Relaxed structures: Pd2Te

In Pd2Te, every Te atom was replaced by S or Se. Each began in the structure of Pd2Te, and the atoms and the lattice relaxed within its symmetry.

Pd2S (P63/mmc), unstable to distortion according to a learned potential, relaxed in HSE06:
{"group": "P6_3/mmc", "cell": {"a": 3.469, "c": 9.017}, "sites": [["Pd", "4f", "1/3", "2/3", 0.0958], ["S", "2b", 0, 0, 0.25]]}

Pd2Se (P63/mmc), unstable to distortion according to a learned potential, relaxed in r2SCAN:
{"group": "P6_3/mmc", "cell": {"a": 3.686, "c": 8.872}, "sites": [["Pd", "4f", "1/3", "2/3", 0.0894], ["Se", "2b", 0, 0, 0.25]]}

Pd2Se (P63/mmc), unstable to distortion according to a learned potential, relaxed in PBEsol:
{"group": "P6_3/mmc", "cell": {"a": 3.642, "c": 8.822}, "sites": [["Pd", "4f", "1/3", "2/3", 0.0912], ["Se", "2b", 0, 0, 0.25]]}

Pd2Se (P63/mmc), unstable to distortion according to a learned potential, relaxed in HSE06:
{"group": "P6_3/mmc", "cell": {"a": 3.666, "c": 8.847}, "sites": [["Pd", "4f", "1/3", "2/3", 0.0905], ["Se", "2b", 0, 0, 0.25]]}

Pd2Se (P63/mmc), held on the lattice of Pd2Te, relaxed in r2SCAN:
{"group": "P6_3/mmc", "cell": {"a": 3.954, "c": 8.654}, "sites": [["Pd", "4f", "1/3", "2/3", 0.0882], ["Se", "2b", 0, 0, 0.25]]}

Pd2Se (P63/mmc), held on the lattice of Pd2Te, relaxed in PBEsol:
{"group": "P6_3/mmc", "cell": {"a": 3.933, "c": 8.483}, "sites": [["Pd", "4f", "1/3", "2/3", 0.0895], ["Se", "2b", 0, 0, 0.25]]}

Pd2Se (P63/mmc), held on the lattice of Pd2Te, relaxed in HSE06:
{"group": "P6_3/mmc", "cell": {"a": 3.926, "c": 8.656}, "sites": [["Pd", "4f", "1/3", "2/3", 0.0888], ["Se", "2b", 0, 0, 0.25]]}
